Relaxed structures: KLiMnO2

One point defect at a time was put into KLiMnO2: Li vacancy; O vacancy (5-fold site). The perfect cell has 30 atoms. Its lattice was held, and the atoms relaxed.

KLiMnO2 (C2/m), spin-polarized, relaxed in LDA (VASP):
{"group": "C2/m", "cell": {"a": 10.692, "b": 3.346, "c": 8.149, "beta": 120.29}, "sites": [["K", "4i", 0.1596, 0, 0.1324], ["Li", "4i", 0.1599, 0.5, 0.4445], ["Mn", "4i", 0.049, 0, 0.6919], ["O", "4i", 0.028, 0.5, 0.806], ["O", "4i", 0.1586, 0, 0.5552]]}

A neutral Li vacancy in KLiMnO2 (C2/m), 30-atom cell, spin-polarized, relaxed in LDA (VASP):
29
Lattice="-5.3462 -5.0185 0.0035 -5.3462 5.0185 0.0035 4.1062 0 -7.0392" pbc="T T T"
K -5.381 0 -6.17
K 0.017 -1.68 -6.032
K 0.017 1.68 -6.032
O -2.705 0 -5.912
O -2.342 -3.257 -5.59
O -2.342 3.257 -5.59
Mn 2.444 0 -4.938
Mn -2.89 -1.535 -4.753
Mn -2.89 1.535 -4.753
O 0.742 0 -3.983
Li -1.33 -3.357 -3.87
O -4.734 -1.703 -3.9
O -4.734 1.703 -3.9
Li -1.33 3.357 -3.87
Li 0.011 -1.56 -3.2
Li 0.011 1.56 -3.2
O -7.131 0 -3.128
Li -5.19 0 -3.149
O -1.895 -1.791 -3.022
O -1.895 1.791 -3.022
Mn -8.869 0 -2.228
Mn -3.642 -1.745 -2.136
Mn -3.642 1.745 -2.136
O -4.294 -3.419 -1.392
O -4.188 0 -1.389
O -4.294 3.419 -1.392
K -1.23 0 -1.128
K -6.519 -1.688 -0.884
K -6.519 1.688 -0.884
